Relaxed structures: TiTa4NbC6

In TiTa4NbC6, every Ti atom was replaced by V, Mo or Hf. Each began in the structure of TiTa4NbC6, and the atoms and the lattice relaxed within its symmetry.

TiTa4NbC6 (P3m1), relaxed in optB86b-vdW (VASP):
{"group": "P3m1", "cell": {"a": 3.146, "c": 15.372}, "sites": [["C", "1a", 0, 0, 0.2464], ["C", "1a", 0, 0, 0.7508], ["C", "1b", "1/3", "2/3", 0.4153], ["C", "1b", "1/3", "2/3", 0.9189], ["C", "1c", "2/3", "1/3", 0.0859], ["C", "1c", "2/3", "1/3", 0.5825], ["Nb", "1c", "2/3", "1/3", 0.3299], ["Ta", "1a", 0, 0, 0.0034], ["Ta", "1a", 0, 0, 0.4984], ["Ta", "1b", "1/3", "2/3", 0.6668], ["Ta", "1c", "2/3", "1/3", 0.8347], ["Ti", "1b", "1/3", "2/3", 0.1671]]}

TiTa4NbC6 (P3m1), relaxed in rMS-RPBEl (VASP):
{"group": "P3m1", "cell": {"a": 3.146, "c": 15.383}, "sites": [["C", "1a", 0, 0, 0.2468], ["C", "1a", 0, 0, 0.7507], ["C", "1b", "1/3", "2/3", 0.416], ["C", "1b", "1/3", "2/3", 0.9183], ["C", "1c", "2/3", "1/3", 0.0852], ["C", "1c", "2/3", "1/3", 0.5828], ["Nb", "1c", "2/3", "1/3", 0.3308], ["Ta", "1a", 0, 0, 0.0024], ["Ta", "1a", 0, 0, 0.4988], ["Ta", "1b", "1/3", "2/3", 0.6669], ["Ta", "1c", "2/3", "1/3", 0.8344], ["Ti", "1b", "1/3", "2/3", 0.1668]]}

TiTa4NbC6 (P3m1), relaxed in rSCAN (VASP):
{"group": "P3m1", "cell": {"a": 3.145, "c": 15.362}, "sites": [["C", "1a", 0, 0, 0.2465], ["C", "1a", 0, 0, 0.7507], ["C", "1b", "1/3", "2/3", 0.4158], ["C", "1b", "1/3", "2/3", 0.9186], ["C", "1c", "2/3", "1/3", 0.0853], ["C", "1c", "2/3", "1/3", 0.5827], ["Nb", "1c", "2/3", "1/3", 0.3302], ["Ta", "1a", 0, 0, 0.003], ["Ta", "1a", 0, 0, 0.4985], ["Ta", "1b", "1/3", "2/3", 0.6669], ["Ta", "1c", "2/3", "1/3", 0.8345], ["Ti", "1b", "1/3", "2/3", 0.1671]]}

VTa4NbC6 (P3m1), relaxed in PBEsol (our DFT code):
{"group": "P3m1", "cell": {"a": 3.114, "c": 15.159}, "sites": [["C", "1a", 0, 0, 0.2412], ["C", "1a", 0, 0, 0.7518], ["C", "1b", "1/3", "2/3", 0.4119], ["C", "1b", "1/3", "2/3", 0.9224], ["C", "1c", "2/3", "1/3", 0.0908], ["C", "1c", "2/3", "1/3", 0.5816], ["Nb", "1c", "2/3", "1/3", 0.325], ["Ta", "1a", 0, 0, 0.008], ["Ta", "1a", 0, 0, 0.497], ["Ta", "1b", "1/3", "2/3", 0.6669], ["Ta", "1c", "2/3", "1/3", 0.8363], ["V", "1b", "1/3", "2/3", 0.1671]]}

VTa4NbC6 (P3m1), relaxed in optB86b-vdW (VASP):
{"group": "P3m1", "cell": {"a": 3.132, "c": 15.247}, "sites": [["C", "1a", 0, 0, 0.2415], ["C", "1a", 0, 0, 0.7517], ["C", "1b", "1/3", "2/3", 0.4118], ["C", "1b", "1/3", "2/3", 0.9224], ["C", "1c", "2/3", "1/3", 0.0907], ["C", "1c", "2/3", "1/3", 0.5816], ["Nb", "1c", "2/3", "1/3", 0.3249], ["Ta", "1a", 0, 0, 0.0081], ["Ta", "1a", 0, 0, 0.4969], ["Ta", "1b", "1/3", "2/3", 0.6668], ["Ta", "1c", "2/3", "1/3", 0.8363], ["V", "1b", "1/3", "2/3", 0.1674]]}

VTa4NbC6 (P3m1), relaxed in rMS-RPBEl (VASP):
{"group": "P3m1", "cell": {"a": 3.13, "c": 15.253}, "sites": [["C", "1a", 0, 0, 0.2418], ["C", "1a", 0, 0, 0.7515], ["C", "1b", "1/3", "2/3", 0.4124], ["C", "1b", "1/3", "2/3", 0.9219], ["C", "1c", "2/3", "1/3", 0.0902], ["C", "1c", "2/3", "1/3", 0.5817], ["Nb", "1c", "2/3", "1/3", 0.3255], ["Ta", "1a", 0, 0, 0.0073], ["Ta", "1a", 0, 0, 0.4973], ["Ta", "1b", "1/3", "2/3", 0.6667], ["Ta", "1c", "2/3", "1/3", 0.836], ["V", "1b", "1/3", "2/3", 0.1676]]}

VTa4NbC6 (P3m1), relaxed in rSCAN (VASP):
{"group": "P3m1", "cell": {"a": 3.13, "c": 15.236}, "sites": [["C", "1a", 0, 0, 0.2416], ["C", "1a", 0, 0, 0.7518], ["C", "1b", "1/3", "2/3", 0.4123], ["C", "1b", "1/3", "2/3", 0.9222], ["C", "1c", "2/3", "1/3", 0.09], ["C", "1c", "2/3", "1/3", 0.5818], ["Nb", "1c", "2/3", "1/3", 0.3249], ["Ta", "1a", 0, 0, 0.0079], ["Ta", "1a", 0, 0, 0.4971], ["Ta", "1b", "1/3", "2/3", 0.6669], ["Ta", "1c", "2/3", "1/3", 0.8362], ["V", "1b", "1/3", "2/3", 0.1672]]}

MoTa4NbC6 (P3m1), relaxed in PBEsol (our DFT code):
{"group": "P3m1", "cell": {"a": 3.129, "c": 15.309}, "sites": [["C", "1a", 0, 0, 0.2467], ["C", "1a", 0, 0, 0.7507], ["C", "1b", "1/3", "2/3", 0.4154], ["C", "1b", "1/3", "2/3", 0.919], ["C", "1c", "2/3", "1/3", 0.0853], ["C", "1c", "2/3", "1/3", 0.5829], ["Mo", "1b", "1/3", "2/3", 0.1663], ["Nb", "1c", "2/3", "1/3", 0.3312], ["Ta", "1a", 0, 0, 0.0026], ["Ta", "1a", 0, 0, 0.4987], ["Ta", "1b", "1/3", "2/3", 0.6671], ["Ta", "1c", "2/3", "1/3", 0.8342]]}

MoTa4NbC6 (P3m1), relaxed in optB86b-vdW (VASP):
{"group": "P3m1", "cell": {"a": 3.148, "c": 15.401}, "sites": [["C", "1a", 0, 0, 0.247], ["C", "1a", 0, 0, 0.7506], ["C", "1b", "1/3", "2/3", 0.4153], ["C", "1b", "1/3", "2/3", 0.919], ["C", "1c", "2/3", "1/3", 0.0852], ["C", "1c", "2/3", "1/3", 0.5828], ["Mo", "1b", "1/3", "2/3", 0.1664], ["Nb", "1c", "2/3", "1/3", 0.3313], ["Ta", "1a", 0, 0, 0.0026], ["Ta", "1a", 0, 0, 0.4986], ["Ta", "1b", "1/3", "2/3", 0.6671], ["Ta", "1c", "2/3", "1/3", 0.8341]]}

MoTa4NbC6 (P3m1), relaxed in rMS-RPBEl (VASP):
{"group": "P3m1", "cell": {"a": 3.145, "c": 15.393}, "sites": [["C", "1a", 0, 0, 0.2471], ["C", "1a", 0, 0, 0.7506], ["C", "1b", "1/3", "2/3", 0.4156], ["C", "1b", "1/3", "2/3", 0.9189], ["C", "1c", "2/3", "1/3", 0.0848], ["C", "1c", "2/3", "1/3", 0.583], ["Mo", "1b", "1/3", "2/3", 0.1662], ["Nb", "1c", "2/3", "1/3", 0.3314], ["Ta", "1a", 0, 0, 0.0025], ["Ta", "1a", 0, 0, 0.4988], ["Ta", "1b", "1/3", "2/3", 0.6672], ["Ta", "1c", "2/3", "1/3", 0.834]]}

MoTa4NbC6 (P3m1), relaxed in rSCAN (VASP):
{"group": "P3m1", "cell": {"a": 3.145, "c": 15.389}, "sites": [["C", "1a", 0, 0, 0.2471], ["C", "1a", 0, 0, 0.7506], ["C", "1b", "1/3", "2/3", 0.4157], ["C", "1b", "1/3", "2/3", 0.9189], ["C", "1c", "2/3", "1/3", 0.0846], ["C", "1c", "2/3", "1/3", 0.583], ["Mo", "1b", "1/3", "2/3", 0.1662], ["Nb", "1c", "2/3", "1/3", 0.3315], ["Ta", "1a", 0, 0, 0.0027], ["Ta", "1a", 0, 0, 0.4986], ["Ta", "1b", "1/3", "2/3", 0.6673], ["Ta", "1c", "2/3", "1/3", 0.8339]]}

HfTa4NbC6 (P3m1), relaxed in r2SCAN (our DFT code):
{"group": "P3m1", "cell": {"a": 3.177, "c": 15.556}, "sites": [["C", "1a", 0, 0, 0.2537], ["C", "1a", 0, 0, 0.7492], ["C", "1b", "1/3", "2/3", 0.4211], ["C", "1b", "1/3", "2/3", 0.9137], ["C", "1c", "2/3", "1/3", 0.0779], ["C", "1c", "2/3", "1/3", 0.5845], ["Hf", "1b", "1/3", "2/3", 0.1668], ["Nb", "1c", "2/3", "1/3", 0.337], ["Ta", "1a", 0, 0, 0.5013], ["Ta", "1a", 0, 0, 0.996], ["Ta", "1b", "1/3", "2/3", 0.6671], ["Ta", "1c", "2/3", "1/3", 0.8318]]}

HfTa4NbC6 (P3m1), relaxed in optB86b-vdW (VASP):
{"group": "P3m1", "cell": {"a": 3.177, "c": 15.557}, "sites": [["C", "1a", 0, 0, 0.2539], ["C", "1a", 0, 0, 0.7492], ["C", "1b", "1/3", "2/3", 0.4204], ["C", "1b", "1/3", "2/3", 0.9139], ["C", "1c", "2/3", "1/3", 0.0785], ["C", "1c", "2/3", "1/3", 0.5842], ["Hf", "1b", "1/3", "2/3", 0.1669], ["Nb", "1c", "2/3", "1/3", 0.3368], ["Ta", "1a", 0, 0, 0.5011], ["Ta", "1a", 0, 0, 0.9964], ["Ta", "1b", "1/3", "2/3", 0.6669], ["Ta", "1c", "2/3", "1/3", 0.8319]]}

HfTa4NbC6 (P3m1), relaxed in rMS-RPBEl (VASP):
{"group": "P3m1", "cell": {"a": 3.175, "c": 15.55}, "sites": [["C", "1a", 0, 0, 0.2537], ["C", "1a", 0, 0, 0.7493], ["C", "1b", "1/3", "2/3", 0.4207], ["C", "1b", "1/3", "2/3", 0.9137], ["C", "1c", "2/3", "1/3", 0.0783], ["C", "1c", "2/3", "1/3", 0.5843], ["Hf", "1b", "1/3", "2/3", 0.1668], ["Nb", "1c", "2/3", "1/3", 0.337], ["Ta", "1a", 0, 0, 0.5013], ["Ta", "1a", 0, 0, 0.9961], ["Ta", "1b", "1/3", "2/3", 0.667], ["Ta", "1c", "2/3", "1/3", 0.8319]]}

HfTa4NbC6 (P3m1), relaxed in rSCAN (VASP):
{"group": "P3m1", "cell": {"a": 3.175, "c": 15.54}, "sites": [["C", "1a", 0, 0, 0.2535], ["C", "1a", 0, 0, 0.7492], ["C", "1b", "1/3", "2/3", 0.4207], ["C", "1b", "1/3", "2/3", 0.9139], ["C", "1c", "2/3", "1/3", 0.0785], ["C", "1c", "2/3", "1/3", 0.5843], ["Hf", "1b", "1/3", "2/3", 0.1669], ["Nb", "1c", "2/3", "1/3", 0.3368], ["Ta", "1a", 0, 0, 0.501], ["Ta", "1a", 0, 0, 0.9963], ["Ta", "1b", "1/3", "2/3", 0.667], ["Ta", "1c", "2/3", "1/3", 0.832]]}
